Relaxed structures: Ga3AlN4

One point defect at a time was put into Ga3AlN4: Ga vacancy (site 2 of 3); Ga vacancy (site 3 of 3); Al-on-Ga antisite (site 3 of 3). The perfect cell has 32 atoms. Its lattice was held, and the atoms relaxed.

A neutral Ga vacancy (site 2 of 3) in Ga3AlN4 (P3m1), 32-atom cell, spin-polarized, relaxed in LDA (VASP):
{"group": "P3m1", "cell": {"a": 6.28, "c": 10.207}, "sites": [["Al", "1b", "1/3", "2/3", 0.5028], ["Al", "3d", 0.3344, 0.1672, 0.5026], ["Ga", "1a", 0, 0, 0.7487], ["Ga", "1b", "1/3", "2/3", 0.9989], ["Ga", "3d", 0.0005, 0.5002, 0.7486], ["Ga", "3d", 0.0047, 0.5024, 0.2494], ["Ga", "3d", 0.3338, 0.1669, 0.0022], ["N", "1a", 0, 0, 0.0467], ["N", "1a", 0, 0, 0.557], ["N", "1b", "1/3", "2/3", 0.317], ["N", "1b", "1/3", "2/3", 0.8109], ["N", "3d", 0.0012, 0.5006, 0.0616], ["N", "3d", 0.0015, 0.5007, 0.5596], ["N", "3d", 0.3341, 0.167, 0.8106], ["N", "3d", 0.3644, 0.1822, 0.3204]]}

A neutral Ga vacancy (site 3 of 3) in Ga3AlN4 (P3m1), 32-atom cell, spin-polarized, relaxed in LDA (VASP):
{"group": "P3m1", "cell": {"a": 6.28, "c": 10.207}, "sites": [["Al", "1a", 0, 0, 0.5045], ["Al", "3d", 0.5001, 0.0003, 0.5021], ["Ga", "1c", "2/3", "1/3", 0.2542], ["Ga", "1c", "2/3", "1/3", 0.7465], ["Ga", "3d", 0.1668, 0.3335, 0.2532], ["Ga", "3d", 0.1673, 0.3347, 0.7493], ["Ga", "3d", 0.5024, 0.0047, 0.9977], ["N", "1a", 0, 0, 0.3173], ["N", "1a", 0, 0, 0.7912], ["N", "1c", "2/3", "1/3", 0.0637], ["N", "1c", "2/3", "1/3", 0.5576], ["N", "3d", 0.1675, 0.335, 0.557], ["N", "3d", 0.1812, 0.3623, 0.0678], ["N", "3d", 0.5005, 0.0011, 0.8097], ["N", "3d", 0.5006, 0.0011, 0.3181]]}

A neutral Al-on-Ga antisite (site 3 of 3) in Ga3AlN4 (P3m1), 32-atom cell, relaxed in LDA (VASP):
{"group": "P3m1", "cell": {"a": 6.28, "c": 10.207}, "sites": [["Al", "1a", 0, 0, 0.0011], ["Al", "1a", 0, 0, 0.5011], ["Al", "3d", 0.0003, 0.5001, 0.5012], ["Ga", "1c", "2/3", "1/3", 0.2531], ["Ga", "1c", "2/3", "1/3", 0.7476], ["Ga", "3d", 0.0002, 0.5001, 0.0006], ["Ga", "3d", 0.1661, 0.3321, 0.7485], ["Ga", "3d", 0.1665, 0.333, 0.252], ["N", "1a", 0, 0, 0.3165], ["N", "1a", 0, 0, 0.8153], ["N", "1c", "2/3", "1/3", 0.0633], ["N", "1c", "2/3", "1/3", 0.557], ["N", "3d", 0.0006, 0.5003, 0.3161], ["N", "3d", 0.1637, 0.3274, 0.0615], ["N", "3d", 0.1665, 0.3329, 0.5578], ["N", "3d", 0.5, 0, 0.8106]]}
